Relaxed structures: SnHf3O8

Films of SnHf3O8 with (001) faces were cut to different thicknesses. Each has the bulk's composition, and bare surfaces. Indices refer to the conventional cell of the ordered crystal (Immm). On the tetragonal axes of the simpler crystal in which Hf and Sn aren't told apart, (001) is of the type {110}. The in-plane lattice was held at the bulk's, and all atoms relaxed.

The (001) surface of SnHf3O8 (Immm), 3.4 Å film, relaxed in PBEsol (VASP):
12
Lattice="6.7783 0 0 0 6.4042 0 0 0 15.6672" pbc="T T F"
O 0 1.595 6.553
O 0 4.809 6.553
Sn 0 0 7.834
O 2.165 0 7.834
O 4.613 0 7.834
Hf 3.389 1.603 7.834
Hf 0 3.202 7.834
O 2.153 3.202 7.834
O 4.625 3.202 7.834
Hf 3.389 4.801 7.834
O 0 1.595 9.114
O 0 4.809 9.114

The (001) surface of SnHf3O8 (Immm), 6.8 Å film, relaxed in PBEsol (VASP):
24
Lattice="6.7783 0 0 0 6.4042 0 0 0 19.0763" pbc="T T F"
O 0 1.608 6.354
O 0 4.796 6.354
Sn 0 0 7.51
Hf 0 3.202 7.451
O 2.114 0 7.762
O 4.664 0 7.762
O 2.106 3.202 7.767
O 4.673 3.202 7.767
Hf 3.389 1.611 8.12
Hf 3.389 4.793 8.12
O 0 1.578 9.045
O 0 4.826 9.045
O 3.389 1.624 10.032
O 3.389 4.78 10.032
Hf 0 1.591 10.956
Hf 0 4.813 10.956
O 1.284 0 11.309
O 5.495 0 11.309
O 1.275 3.202 11.315
O 5.503 3.202 11.315
Hf 3.389 0 11.626
Sn 3.389 3.202 11.566
O 3.389 1.594 12.722
O 3.389 4.81 12.722

The (001) surface of SnHf3O8 (Immm), 10.2 Å film, relaxed in PBEsol (VASP):
36
Lattice="6.7783 0 0 0 6.4042 0 0 0 22.4854" pbc="T T F"
O 0 1.6 6.515
O 0 4.804 6.515
Hf 0 3.202 7.616
Sn 0 0 7.718
O 2.138 0 7.708
O 4.64 0 7.708
O 2.129 3.202 7.709
O 4.649 3.202 7.709
Hf 3.389 1.608 7.952
Hf 3.389 4.797 7.952
O 0 1.575 9.188
O 0 4.829 9.188
O 3.389 1.601 9.91
O 3.389 4.803 9.91
O 1.357 0 11.243
Hf 3.389 0 11.243
O 5.421 0 11.243
Hf 0 1.589 11.243
O 1.362 3.202 11.243
Sn 3.389 3.202 11.243
O 5.416 3.202 11.243
Hf 0 4.815 11.243
O 3.389 1.601 12.576
O 3.389 4.803 12.576
O 0 1.575 13.297
O 0 4.829 13.297
Hf 3.389 1.608 14.533
Hf 3.389 4.797 14.533
Sn 0 0 14.767
O 2.138 0 14.778
O 4.64 0 14.778
O 2.129 3.202 14.777
O 4.649 3.202 14.777
Hf 0 3.202 14.869
O 0 1.6 15.97
O 0 4.804 15.97
